Crystal record: Y7LuC3N (R3m)

This crystal was derived from Y8C3N (R-3m) by replacing 12.5% of the Y by Lu in an ordered pattern.

The geometry is from r2SCAN (our DFT code, 500 eV cutoff) under symmetry constraints. Values from the hybrid HSE06 (our DFT code), PBEsol (our DFT code) and the machine-learned potential PET-MAD-S 1.6 follow a separate relaxation.

Computing times, on virtual CPUs of a shared AMD EPYC server
Method | k-points | One run
r2SCAN (our DFT code) | 6×6×6 | 2 min on 1 CPU
r2SCAN (VASP) | 6×6×6 | not given
PBEsol (our DFT code) | 6×6×6 | 72 s on 1 CPU
r2SCAN+SOC (our DFT code) | 6×6×6 | 2.1 min on 2 CPUs
HSE12s (our DFT code) | 6×6×6 | 81 s on 8 CPUs
HSE06 (our DFT code) | 6×6×6 | 92 s on 8 CPUs
PET-MAD-S 1.6 | n/a | under 1 s on 1 CPU
One run is the wall time to compute the 12-atom cell from scratch, at fixed geometry with those k-points, plus any analysis of its bands, orbitals and charges, which differs between methods.

The formation energy's elemental references include diamond-cubic C. HSE06 tends to make a metal's bands too wide and its moments too large, so a GGA is often nearer to measurement. The density of states is a broadened average over interpolated bands, and can be 20% or more from the value at the Fermi level itself.

The crystal is trigonal (R3m). Its primitive cell in POSCAR format:
Y7LuC3N
1.0
3.5744 2.0637 6.0157
-3.5744 2.0637 6.0157
0 -4.1273 6.0157
C N Lu Y
3 1 1 7
Direct
0.0023 0.0023 0.4977
0.4977 0.0023 0.0023
0.0023 0.4977 0.0023
0.4998 0.4998 0.4998
0.2389 0.2389 0.2389
0.7588 0.7588 0.7588
0.7406 0.2436 0.7406
0.2593 0.7568 0.2593
0.7406 0.7406 0.2436
0.2593 0.2593 0.7568
0.2436 0.7406 0.7406
0.7568 0.2593 0.2593

At 0 K, PET-MAD-S 1.6 finds no imaginary vibration at the zone centre.

Formation energy (eV/atom): r2SCAN gives −0.683, HSE06 gives −0.628, PBEsol gives −0.564, PET-MAD-S 1.6 gives −0.684
Volume per atom (Å³): r2SCAN gives 22.19, HSE06 gives 22.13, PBEsol gives 21.40, PET-MAD-S 1.6 gives 22.49
Bulk modulus (GPa): PET-MAD-S 1.6 gives 54
Density of states within 0.4 eV of E_F (states/eV per atom): r2SCAN gives 0.67, HSE06 gives 0.47, PBEsol gives 0.79

It has no band gap in r2SCAN, and the states at the Fermi level are mainly Y d. It has none in HSE12s or HSE06 either.